La2NbVO8 (I-4)

This crystal was modelled from Ce2NbVO8 (I-4; itself made from CeVO4 by substitution) by replacing Ce by La.

Method
We optimised the atoms and lattice with plane-wave PBEsol, keeping the symmetry. For comparison we relaxed it with the machine-learned potential SevenNet-0.

Computing times, on virtual CPUs of a shared Intel Xeon (Granite Rapids) server
Method | k-points | One run
PBEsol | 6×6×6 | 76 s on 2 CPUs
SevenNet-0 | n/a | under 1 s on 1 CPU
One run is the wall time to compute the 12-atom cell from scratch, at fixed geometry with those k-points, plus any analysis of its bands, orbitals and charges, which differs between methods.

Structure
The crystal is tetragonal (I-4). Its primitive cell in POSCAR format:
La2NbVO8
1.0
0 -5.2843 0
-5.2843 0 0
2.6422 -2.6422 -5.8332
O V Nb La
8 1 1 2
Direct
0.6014 0.5213 0.3374
0.0612 0.8161 0.3374
0.2302 0.6556 0.8347
0.9351 0.1791 0.8347
0.1791 0.2302 0.1653
0.6556 0.9351 0.1653
0.5213 0.0612 0.6626
0.8161 0.6014 0.6626
0.75 0.75 0.5
0 0 0
0.25 0.25 0.5
0.5 0.5 0

La has 8 O at 2.45 to 2.55 Å; Nb has 4 O at 1.86 Å; V has 4 O at 1.73 Å.

Properties
Property | Method and value
Band gap (eV) | PBEsol gives 3.15
Formation energy (eV/atom) | PBEsol gives −3.123
Volume per atom (Å³) | PBEsol gives 13.57, SevenNet-0 gives 14.19
Bulk modulus (GPa) | SevenNet-0 gives 112

In PBEsol the gap is indirect; the valence edge is mainly O p; the conduction edge is mainly V d.

Experiment
A sample of this composition has been made, with a cell that fits I41/a (Kumar et al., 2026).

Stability
At 0 K, SevenNet-0 finds no imaginary vibration in a supercell of 48 atoms.